MgHg2Se3 (Imm2)

The starting structure is a calculated one from the Alexandria database (agm005664282).

How was it computed?
We optimised the atoms and lattice with plane-wave HSE06 in our DFT code, keeping the symmetry. We then ran r2SCAN+SOC (our DFT code) on the result. For comparison we relaxed it with r2SCAN (our DFT code).

Computing times, on virtual CPUs of a shared Intel Xeon server
Method | k-points | One run
HSE06 (our DFT code) | 6×6×6 | 1.8 min on 6 CPUs
HSE06 (VASP) | 4×4×4 | not given
r2SCAN (our DFT code) | 6×6×6 | 1.8 min on 1 CPU
OFR2 (VASP) | 6×6×6 | not given
r2SCAN+SOC (our DFT code) | 6×6×6 | 1.9 min on 2 CPUs
One run is the wall time to compute the 6-atom cell from scratch, at fixed geometry with those k-points, plus any analysis of its bands, orbitals and charges, which differs between methods. Semilocal runs correct the energies, forces and stresses of HSE06 (VASP) for a coarse k-mesh, and a single run's time leaves them out.

Where are the atoms?
The crystal is orthorhombic (Imm2). Its primitive cell in JSON:
{"lattice_angstrom": [[-4.3335, 0.0, 0.0], [0.0, 0.0, -6.0761], [2.1667, -6.4661, -3.038]], "species": ["Mg", "Se", "Se", "Se", "Hg", "Hg"], "fractional": [[0.0, 0.0003, 0.0], [0.5, 0.7688, 0.0], [0.1626, 0.0847, 0.3252], [0.8374, 0.4099, 0.6748], [0.3346, 0.6696, 0.6693], [0.6654, 0.3389, 0.3307]]}

What does the calculation predict?
Property | Method and value
Band gap (eV) | HSE06 gives 0.93, r2SCAN gives 0.49, r2SCAN+SOC gives 0.42
Formation energy (eV/atom) | HSE06 gives −0.674, r2SCAN gives −0.647
Volume per atom (Å³) | HSE06 gives 28.38, r2SCAN gives 28.38
Harmonic-mean electron mass (m_e) | r2SCAN gives 0.062, r2SCAN+SOC gives 0.059

In HSE06 the gap is direct; the valence edge is mainly Se p; the conduction edge is mainly Hg s and Se s. Local-orbital LDA in the program CP2K disagrees on the band gap, giving 0.00 eV. WC in the program Quantum ESPRESSO disagrees on the band gap, giving 0.00 eV.

What is known of its stability?
At 0 K, PBEsol in our DFT code finds no imaginary vibration at the zone centre.